Crystal record: In6AlGaSe8 (P-42m)

In6AlGaSe8 was derived from In3GaTe4 (I-42m; itself made from InTe by substitution) by replacing Te by Se, then replacing 50% of the Ga by Al in an ordered pattern.

We optimised the atoms and lattice with plane-wave PBEsol in VASP, keeping the symmetry. For comparison we relaxed it with the machine-learned potential PET-OMAD-S.

Computing times, on virtual CPUs of a shared server
Method | k-points | One run
PBEsol (VASP) | 4×3×3 | 3.9 min on 4 CPUs
r2SCAN (VASP) | 4×3×3 | 15 min on 2 CPUs
HSE06 (VASP) | 2×2×2 | 9.1 min on 8 CPUs
PET-OMAD-S | n/a | under 1 s on 1 CPU
One run is the wall time to compute the 16-atom cell from scratch, at fixed geometry with those k-points, plus any analysis of its bands, orbitals and charges, which differs between methods.

A machine-learned potential finds that this structure, once disturbed, distorts and gains at least 11 meV per atom.

Tetragonal, P-42m (No. 111), with a = 7.929 Å, c = 6.508 Å
Al 1a (0, 0, 0)
Ga 1b (1/2, 1/2, 1/2)
In 2e (0, 1/2, 0), 2f (0, 1/2, 1/2), 1c (0, 0, 1/2), 1d (1/2, 1/2, 0)
Se 4n (0.171, 0.171, 0.228), 4n (0.328, 0.672, 0.270)

Al has 4 Se at 2.43 Å; Ga has 4 Se at 2.45 Å.

Property | Method and value
Formation energy (eV/atom) | PBEsol gives −0.482, PET-OMAD-S gives −0.484
Volume per atom (Å³) | PBEsol gives 25.57, PET-OMAD-S gives 25.52

It has no band gap in PBEsol. Local-orbital PW91 in the program SIESTA disagrees on the volume per atom, giving 28.30 Å³.

At 0 K, PET-OMAD-S finds it unstable, with imaginary vibration at the zone centre (down to 34i cm⁻¹).